Relaxed structures: ZnSb

Films of ZnSb with (001) faces were cut to different thicknesses. Each has the bulk's composition, and bare surfaces. The in-plane lattice was held at the bulk's, and all atoms relaxed.

The (001) surface of ZnSb (Pbca), 4.0 Å film, relaxed in r2SCAN:
8
Lattice="6.2168 0 0 0 7.735 0 0 0 15.043" pbc="T T F"
Sb 0.838 0.427 6.427
Sb 2.27 4.295 6.427
Zn 6.134 2.671 7.196
Zn 3.192 6.538 7.196
Zn 3.025 1.197 7.847
Zn 0.083 5.064 7.847
Sb 3.947 3.44 8.616
Sb 5.379 7.308 8.616

The (001) surface of ZnSb (Pbca), 4.0 Å film, relaxed in PBEsol:
8
Lattice="6.1468 0 0 0 7.6775 0 0 0 15.043" pbc="T T F"
Sb 0.823 0.397 6.408
Sb 2.25 4.236 6.408
Zn 6.046 2.633 7.208
Zn 3.174 6.472 7.208
Zn 2.972 1.205 7.835
Zn 0.101 5.044 7.835
Sb 3.896 3.442 8.635
Sb 5.324 7.28 8.635

The (001) surface of ZnSb (Pbca), 8.1 Å film, relaxed in r2SCAN:
16
Lattice="6.2168 0 0 0 7.735 0 0 0 19.0705" pbc="T T F"
Sb 0.833 0.528 6.504
Sb 2.275 4.396 6.504
Zn 0.205 2.882 7.355
Zn 2.903 6.75 7.355
Sb 4.012 3.191 8.391
Sb 5.314 7.058 8.391
Zn 2.345 1.134 8.719
Zn 0.763 5.001 8.719
Zn 5.453 1.134 10.351
Zn 3.872 5.001 10.351
Sb 0.903 3.191 10.679
Sb 2.205 7.058 10.679
Zn 3.314 2.882 11.716
Zn 6.012 6.75 11.716
Sb 3.942 0.528 12.567
Sb 5.383 4.396 12.567

The (001) surface of ZnSb (Pbca), 8.1 Å film, relaxed in PBEsol:
16
Lattice="6.1468 0 0 0 7.6775 0 0 0 19.0705" pbc="T T F"
Sb 0.782 0.506 6.524
Sb 2.291 4.345 6.524
Zn 0.272 2.855 7.458
Zn 2.801 6.694 7.458
Sb 4.005 3.148 8.438
Sb 5.215 6.987 8.438
Zn 2.246 1.168 8.737
Zn 0.827 5.007 8.737
Zn 5.32 1.168 10.334
Zn 3.9 5.007 10.334
Sb 0.932 3.148 10.633
Sb 2.142 6.987 10.633
Zn 3.345 2.855 11.613
Zn 5.875 6.694 11.613
Sb 3.856 0.506 12.547
Sb 5.364 4.345 12.547

The (001) surface of ZnSb (Pbca), 12.1 Å film, relaxed in r2SCAN:
24
Lattice="6.2168 0 0 0 7.735 0 0 0 23.098" pbc="T T F"
Sb 0.848 0.486 6.452
Sb 2.261 4.353 6.452
Zn 0.189 2.812 7.324
Zn 2.919 6.679 7.324
Sb 3.982 3.197 8.372
Sb 5.343 7.064 8.372
Zn 2.461 1.079 8.618
Zn 0.648 4.947 8.618
Zn 5.917 0.814 10.476
Zn 3.408 4.682 10.476
Sb 0.913 3.206 10.691
Sb 2.195 7.073 10.691
Sb 4.022 0.662 12.407
Sb 5.303 4.529 12.407
Zn 2.809 3.053 12.622
Zn 0.3 6.921 12.622
Zn 5.569 2.788 14.48
Zn 3.756 6.656 14.48
Sb 0.874 0.671 14.726
Sb 2.235 4.538 14.726
Zn 3.298 1.056 15.774
Zn 6.027 4.923 15.774
Sb 3.956 3.382 16.646
Sb 5.369 7.249 16.646

The (001) surface of ZnSb (Pbca), 12.1 Å film, relaxed in PBEsol:
24
Lattice="6.1468 0 0 0 7.6775 0 0 0 23.098" pbc="T T F"
Sb 0.796 0.471 6.497
Sb 2.277 4.309 6.497
Zn 0.261 2.794 7.457
Zn 2.812 6.633 7.457
Sb 3.975 3.144 8.437
Sb 5.245 6.983 8.437
Zn 2.331 1.127 8.675
Zn 0.742 4.966 8.675
Zn 5.832 0.821 10.472
Zn 3.388 4.66 10.472
Sb 0.924 3.169 10.688
Sb 2.149 7.007 10.688
Sb 3.998 0.67 12.41
Sb 5.222 4.509 12.41
Zn 2.758 3.018 12.626
Zn 0.315 6.856 12.626
Zn 5.405 2.711 14.423
Zn 3.815 6.55 14.423
Sb 0.901 0.695 14.661
Sb 2.172 4.534 14.661
Zn 3.335 1.044 15.641
Zn 5.886 4.883 15.641
Sb 3.869 3.368 16.601
Sb 5.351 7.207 16.601
